Relaxed structures: AuAlS2

Films of AuAlS2 were cut with (10-10) or (11-20) faces. Each has the bulk's composition, and bare surfaces. Indices refer to the conventional cell of the ordered crystal (R-3m). The in-plane lattice was held at the bulk's, and all atoms relaxed.

The (10-10) surface of AuAlS2 (R-3m), 10.2 Å film, relaxed in r2SCAN:
40
Lattice="21.4279 0 0 0 3.5408 0 0 0 22.1402" pbc="T T F"
S 12.159 1.77 6.295
S 16.707 1.77 6.533
Al 3.602 1.77 6.686
Au 14.376 1.77 6.66
S 9.491 0 7.278
S 4.917 0 7.491
Au 7.235 0 7.611
Al 17.557 0 7.757
Al 10.769 1.77 8.183
S 2.234 1.77 8.568
S 19.072 1.77 8.576
Au 21.356 1.77 8.723
S 11.954 0 9.366
Al 3.562 0 9.58
Au 14.234 0 9.62
S 16.528 0 9.804
S 9.445 1.77 10.415
S 4.847 1.77 10.536
Au 7.156 1.77 10.493
Al 17.875 1.77 10.756
Al 10.696 0 11.384
S 2.296 0 11.604
Au 21.415 0 11.647
S 19.126 0 11.726
S 12.042 1.77 12.336
Au 14.337 1.77 12.52
Al 3.581 1.77 12.56
S 16.617 1.77 12.774
Au 7.214 0 13.417
S 4.908 0 13.572
S 9.498 0 13.565
Al 17.801 0 13.957
Al 11.014 1.77 14.383
Au 21.335 1.77 14.529
S 2.226 1.77 14.65
S 19.079 1.77 14.862
Al 3.54 0 15.454
Au 14.194 0 15.48
S 11.864 0 15.607
S 16.412 0 15.846

The (10-10) surface of AuAlS2 (R-3m), 10.2 Å film, relaxed in PBEsol:
40
Lattice="21.3331 0 0 0 3.518 0 0 0 22.1402" pbc="T T F"
S 12.105 1.759 6.351
S 16.619 1.759 6.568
Al 3.574 1.759 6.72
Au 14.309 1.759 6.768
S 9.437 0 7.305
S 4.907 0 7.53
Au 7.204 0 7.749
Al 17.478 0 7.794
Al 10.711 1.759 8.222
S 2.2 1.759 8.605
S 18.988 1.759 8.607
Au 21.253 1.759 8.861
S 11.906 0 9.382
Al 3.542 0 9.583
Au 14.167 0 9.651
S 16.442 0 9.835
S 9.403 1.759 10.407
S 4.83 1.759 10.538
Au 7.124 1.759 10.478
Al 17.795 1.759 10.752
Al 10.649 0 11.388
S 2.281 0 11.602
S 19.041 0 11.733
Au 21.321 0 11.662
S 12.002 1.759 12.306
Au 14.277 1.759 12.489
Al 3.569 1.759 12.557
S 16.539 1.759 12.758
Au 7.191 0 13.279
S 4.912 0 13.535
S 9.456 0 13.534
Al 17.733 0 13.919
Al 10.967 1.759 14.346
Au 21.24 1.759 14.391
S 2.204 1.759 14.61
S 19.007 1.759 14.835
Al 3.537 0 15.42
Au 14.135 0 15.372
S 11.825 0 15.572
S 16.339 0 15.789

The (11-20) surface of AuAlS2 (R-3m), 12.3 Å film, relaxed in r2SCAN:
28
Lattice="7.4294 -0.0041 0 -1.6843 5.8971 0 0 0 23.5542" pbc="T T F"
S 4.389 2.128 6.343
S 1.356 3.765 6.343
Au -0.842 2.949 6.62
Al 3.715 -0.002 6.845
Al 2.873 2.947 8.054
Au 0 0 8.314
S 2.147 0.724 8.311
S 3.598 5.169 8.311
S 4.37 2.294 9.978
Au -0.842 2.949 10.006
S 1.375 3.599 9.978
Al 3.715 -0.002 10.061
Au 0 0 11.777
S 2.2 0.647 11.777
Al 2.873 2.947 11.777
S 3.545 5.246 11.777
Al 3.715 -0.002 13.493
Au -0.842 2.949 13.548
S 4.37 2.294 13.576
S 1.375 3.599 13.576
Au 0 0 15.241
S 2.147 0.724 15.243
S 3.598 5.169 15.243
Al 2.873 2.947 15.501
Al 3.715 -0.002 16.709
Au -0.842 2.949 16.934
S 4.389 2.128 17.211
S 1.356 3.765 17.211

The (11-20) surface of AuAlS2 (R-3m), 12.3 Å film, relaxed in PBEsol:
28
Lattice="7.3954 -0.0001 0 -1.6735 5.8591 0 0 0 23.5542" pbc="T T F"
S 4.379 2.14 6.386
S 1.343 3.719 6.386
Au -0.837 2.93 6.736
Al 3.698 0 6.871
Al 2.861 2.93 8.093
S 2.132 0.717 8.347
S 3.59 5.142 8.347
Au 0 0 8.396
S 4.355 2.289 9.988
Au -0.837 2.93 9.996
S 1.367 3.57 9.988
Al 3.698 0 10.068
Au 0 0 11.777
S 2.185 0.642 11.777
Al 2.861 2.93 11.777
S 3.537 5.217 11.777
Al 3.698 0 13.486
S 4.355 2.289 13.566
Au -0.837 2.93 13.558
S 1.367 3.57 13.566
Au 0 0 15.158
S 2.132 0.717 15.207
S 3.59 5.142 15.207
Al 2.861 2.93 15.461
Al 3.698 0 16.683
Au -0.837 2.93 16.818
S 4.379 2.14 17.168
S 1.343 3.719 17.168
